Relaxed structures: InGaO3

In InGaO3, one O atom in 24 (next to 2 Ga) was replaced by N or F. All runs used one cell of 40 atoms, in which the atoms and the lattice relaxed.

N substituting for O (next to 2 Ga) in InGaO3 (R32), 1 in 24, spin-polarized, relaxed in PBEsol (Quantum ESPRESSO):
{"group": "C2", "cell": {"a": 11.096, "b": 10.577, "c": 7.649, "beta": 93.84}, "sites": [["Ga", "4c", 0.1054, 0.5006, 0.893], ["Ga", "4c", 0.1061, 0.9993, 0.8959], ["Ga", "4c", 0.1444, 0.2482, 0.6084], ["Ga", "4c", 0.1451, 0.7523, 0.606], ["In", "4c", 0.107, 0.0005, 0.3906], ["In", "4c", 0.1092, 0.5017, 0.396], ["In", "4c", 0.1414, 0.7496, 0.1075], ["In", "4c", 0.1416, 0.2505, 0.1074], ["N", "2b", 0, 0.3344, 0.5], ["O", "2a", 0, 0.1391, 0], ["O", "2a", 0, 0.6382, 0], ["O", "2b", 0, 0.8388, 0.5], ["O", "4c", 0.0672, 0.4298, 0.1436], ["O", "4c", 0.0697, 0.9297, 0.1386], ["O", "4c", 0.081, 0.584, 0.6619], ["O", "4c", 0.0816, 0.0778, 0.663], ["O", "4c", 0.17, 0.8306, 0.8397], ["O", "4c", 0.1706, 0.3311, 0.8418], ["O", "4c", 0.1802, 0.1804, 0.3593], ["O", "4c", 0.1817, 0.6806, 0.3603], ["O", "4c", 0.2482, 0.89, 0.4997], ["O", "4c", 0.2493, 0.5882, 0.0002]]}

F substituting for O (next to 2 Ga) in InGaO3 (R32), 1 in 24, relaxed in PBEsol (Quantum ESPRESSO):
{"group": "C2", "cell": {"a": 11.185, "b": 10.634, "c": 7.648, "beta": 93.7}, "sites": [["F", "2b", 0, 0.3304, 0.5], ["Ga", "4c", 0.1054, 0.0022, 0.8958], ["Ga", "4c", 0.1056, 0.4981, 0.8939], ["Ga", "4c", 0.1414, 0.7509, 0.6083], ["Ga", "4c", 0.159, 0.2438, 0.6132], ["In", "4c", 0.109, 0.9993, 0.3918], ["In", "4c", 0.1119, 0.5055, 0.389], ["In", "4c", 0.1397, 0.7518, 0.0989], ["In", "4c", 0.1412, 0.2491, 0.1111], ["O", "2a", 0, 0.14, 0], ["O", "2a", 0, 0.6363, 0], ["O", "2b", 0, 0.8411, 0.5], ["O", "4c", 0.0677, 0.4282, 0.143], ["O", "4c", 0.0688, 0.9313, 0.1389], ["O", "4c", 0.0791, 0.5783, 0.6576], ["O", "4c", 0.0833, 0.082, 0.6614], ["O", "4c", 0.1696, 0.8322, 0.8368], ["O", "4c", 0.1701, 0.3294, 0.8406], ["O", "4c", 0.1739, 0.6861, 0.3565], ["O", "4c", 0.1824, 0.1799, 0.3656], ["O", "4c", 0.2463, 0.3895, 0.5013], ["O", "4c", 0.2491, 0.5886, 0.9979]]}
